Relaxed structures: Sc4PtAu2Zn

In Sc4PtAu2Zn, one Pt atom in 4 was replaced by Ni, Cu or Ga. All runs used one cell of 32 atoms, in which the atoms and the lattice relaxed.

Sc4PtAu2Zn (R-3m), relaxed in PBEsol:
{"group": "R-3m", "cell": {"a": 4.69, "c": 23.08}, "sites": [["Au", "6c", 0, 0, 0.2412], ["Pt", "3a", 0, 0, 0], ["Sc", "6c", 0, 0, 0.1207], ["Sc", "6c", 0, 0, 0.372], ["Zn", "3b", 0, 0, 0.5]]}

Ni substituting for Pt in Sc4PtAu2Zn (R-3m), 1 in 4, relaxed in r2SCAN:
{"group": "R-3m", "cell": {"a": 9.447, "c": 23.169}, "sites": [["Au", "6c", 0, 0, 0.2403], ["Au", "18h", 0.0023, 0.5012, 0.7578], ["Ni", "3a", 0, 0, 0], ["Pt", "9e", 0, 0.5, 0], ["Sc", "6c", 0, 0, 0.119], ["Sc", "6c", 0, 0, 0.3715], ["Sc", "18h", 0.0003, 0.5002, 0.1207], ["Sc", "18h", 0.0026, 0.5013, 0.6284], ["Zn", "3b", 0, 0, 0.5], ["Zn", "9d", 0, 0.5, 0.5]]}

Ni substituting for Pt in Sc4PtAu2Zn (R-3m), 1 in 4, relaxed in PBEsol:
{"group": "R-3m", "cell": {"a": 9.37, "c": 22.985}, "sites": [["Au", "6c", 0, 0, 0.241], ["Au", "18h", 0.0013, 0.5007, 0.7574], ["Ni", "3a", 0, 0, 0], ["Pt", "9e", 0, 0.5, 0], ["Sc", "6c", 0, 0, 0.1192], ["Sc", "6c", 0, 0, 0.3715], ["Sc", "18h", 0.0001, 0.5001, 0.121], ["Sc", "18h", 0.003, 0.5015, 0.6283], ["Zn", "3b", 0, 0, 0.5], ["Zn", "9d", 0, 0.5, 0.5]]}

Cu substituting for Pt in Sc4PtAu2Zn (R-3m), 1 in 4, relaxed in r2SCAN:
{"group": "R-3m", "cell": {"a": 9.458, "c": 23.211}, "sites": [["Au", "6c", 0, 0, 0.2403], ["Au", "18h", 0.0055, 0.5028, 0.7567], ["Cu", "3a", 0, 0, 0], ["Pt", "9e", 0, 0.5, 0], ["Sc", "6c", 0, 0, 0.121], ["Sc", "6c", 0, 0, 0.3724], ["Sc", "18h", 0.0022, 0.5011, 0.1211], ["Sc", "18h", 0.0024, 0.5012, 0.372], ["Zn", "3b", 0, 0, 0.5], ["Zn", "9d", 0, 0.5, 0.5]]}

Cu substituting for Pt in Sc4PtAu2Zn (R-3m), 1 in 4, relaxed in PBEsol:
{"group": "R-3m", "cell": {"a": 9.381, "c": 23.025}, "sites": [["Au", "6c", 0, 0, 0.2408], ["Au", "18h", 0.0049, 0.5025, 0.7563], ["Cu", "3a", 0, 0, 0], ["Pt", "9e", 0, 0.5, 0], ["Sc", "6c", 0, 0, 0.1211], ["Sc", "6c", 0, 0, 0.3724], ["Sc", "18h", 0.002, 0.501, 0.1213], ["Sc", "18h", 0.0022, 0.5011, 0.3721], ["Zn", "3b", 0, 0, 0.5], ["Zn", "9d", 0, 0.5, 0.5]]}

Ga substituting for Pt in Sc4PtAu2Zn (R-3m), 1 in 4, relaxed in r2SCAN:
{"group": "R-3m", "cell": {"a": 9.473, "c": 23.294}, "sites": [["Au", "6c", 0, 0, 0.2414], ["Au", "18h", 0.0076, 0.5038, 0.7576], ["Ga", "3a", 0, 0, 0], ["Pt", "9e", 0, 0.5, 0], ["Sc", "6c", 0, 0, 0.1237], ["Sc", "6c", 0, 0, 0.3727], ["Sc", "18h", 0.0024, 0.5012, 0.1208], ["Sc", "18h", 0.0058, 0.5029, 0.3723], ["Zn", "3b", 0, 0, 0.5], ["Zn", "9d", 0, 0.5, 0.5]]}

Ga substituting for Pt in Sc4PtAu2Zn (R-3m), 1 in 4, relaxed in PBEsol:
{"group": "R-3m", "cell": {"a": 9.397, "c": 23.095}, "sites": [["Au", "6c", 0, 0, 0.2419], ["Au", "18h", 0.0085, 0.5042, 0.7567], ["Ga", "3a", 0, 0, 0], ["Pt", "9e", 0, 0.5, 0], ["Sc", "6c", 0, 0, 0.124], ["Sc", "6c", 0, 0, 0.3728], ["Sc", "18h", 0.0026, 0.5013, 0.1211], ["Sc", "18h", 0.006, 0.503, 0.3724], ["Zn", "3b", 0, 0, 0.5], ["Zn", "9d", 0, 0.5, 0.5]]}
